Relaxed structures: MgCuZn4O6

Biaxial strain was applied to MgCuZn4O6 in the (0001) plane. Positive strain is tensile. Indices refer to the conventional cell of the ordered crystal (P3m1). The atoms and the rest of the lattice relaxed, so that the only stress is the imposed one.

MgCuZn4O6 (P3m1), -3% biaxial strain in the (0001) plane, spin-polarized, relaxed in PBE (VASP):
{"group": "P3m1", "cell": {"a": 3.181, "c": 16.264}, "sites": [["Cu", "1b", "1/3", "2/3", 0.0007], ["Mg", "1b", "1/3", "2/3", 0.6669], ["O", "1b", "1/3", "2/3", 0.1245], ["O", "1b", "1/3", "2/3", 0.4592], ["O", "1b", "1/3", "2/3", 0.789], ["O", "1c", "2/3", "1/3", 0.2916], ["O", "1c", "2/3", "1/3", 0.6268], ["O", "1c", "2/3", "1/3", 0.9577], ["Zn", "1b", "1/3", "2/3", 0.3363], ["Zn", "1c", "2/3", "1/3", 0.1685], ["Zn", "1c", "2/3", "1/3", 0.5042], ["Zn", "1c", "2/3", "1/3", 0.8352]]}

MgCuZn4O6 (P3m1), -1.5% biaxial strain in the (0001) plane, spin-polarized, relaxed in PBE (VASP):
{"group": "P3m1", "cell": {"a": 3.23, "c": 16.038}, "sites": [["Cu", "1b", "1/3", "2/3", 0.9992], ["Mg", "1b", "1/3", "2/3", 0.666], ["O", "1b", "1/3", "2/3", 0.1257], ["O", "1b", "1/3", "2/3", 0.4602], ["O", "1b", "1/3", "2/3", 0.7905], ["O", "1c", "2/3", "1/3", 0.2927], ["O", "1c", "2/3", "1/3", 0.6279], ["O", "1c", "2/3", "1/3", 0.9595], ["Zn", "1b", "1/3", "2/3", 0.3348], ["Zn", "1c", "2/3", "1/3", 0.167], ["Zn", "1c", "2/3", "1/3", 0.5028], ["Zn", "1c", "2/3", "1/3", 0.8344]]}

MgCuZn4O6 (P3m1), +1.5% biaxial strain in the (0001) plane, spin-polarized, relaxed in PBE (VASP):
{"group": "P3m1", "cell": {"a": 3.328, "c": 15.562}, "sites": [["Cu", "1b", "1/3", "2/3", 0.9964], ["Mg", "1b", "1/3", "2/3", 0.664], ["O", "1b", "1/3", "2/3", 0.128], ["O", "1b", "1/3", "2/3", 0.4625], ["O", "1b", "1/3", "2/3", 0.7932], ["O", "1c", "2/3", "1/3", 0.2947], ["O", "1c", "2/3", "1/3", 0.6299], ["O", "1c", "2/3", "1/3", 0.9632], ["Zn", "1b", "1/3", "2/3", 0.332], ["Zn", "1c", "2/3", "1/3", 0.164], ["Zn", "1c", "2/3", "1/3", 0.5002], ["Zn", "1c", "2/3", "1/3", 0.8326]]}

MgCuZn4O6 (P3m1), +3% biaxial strain in the (0001) plane, spin-polarized, relaxed in PBE (VASP):
{"group": "P3m1", "cell": {"a": 3.377, "c": 15.274}, "sites": [["Cu", "1b", "1/3", "2/3", 0.9945], ["Mg", "1b", "1/3", "2/3", 0.6629], ["O", "1b", "1/3", "2/3", 0.1289], ["O", "1b", "1/3", "2/3", 0.4639], ["O", "1b", "1/3", "2/3", 0.7949], ["O", "1c", "2/3", "1/3", 0.2957], ["O", "1c", "2/3", "1/3", 0.6313], ["O", "1c", "2/3", "1/3", 0.9656], ["Zn", "1b", "1/3", "2/3", 0.3303], ["Zn", "1c", "2/3", "1/3", 0.1619], ["Zn", "1c", "2/3", "1/3", 0.4988], ["Zn", "1c", "2/3", "1/3", 0.8319]]}

MgCuZn4O6 (P3m1), +3% biaxial strain in the (0001) plane, other dimensions held, spin-polarized, relaxed in PBE (VASP):
{"group": "P3m1", "cell": {"a": 3.377, "c": 15.807}, "sites": [["Cu", "1b", "1/3", "2/3", 0.9968], ["Mg", "1b", "1/3", "2/3", 0.6641], ["O", "1b", "1/3", "2/3", 0.128], ["O", "1b", "1/3", "2/3", 0.4623], ["O", "1b", "1/3", "2/3", 0.7931], ["O", "1c", "2/3", "1/3", 0.2946], ["O", "1c", "2/3", "1/3", 0.6294], ["O", "1c", "2/3", "1/3", 0.9628], ["Zn", "1b", "1/3", "2/3", 0.3322], ["Zn", "1c", "2/3", "1/3", 0.1643], ["Zn", "1c", "2/3", "1/3", 0.5002], ["Zn", "1c", "2/3", "1/3", 0.8327]]}
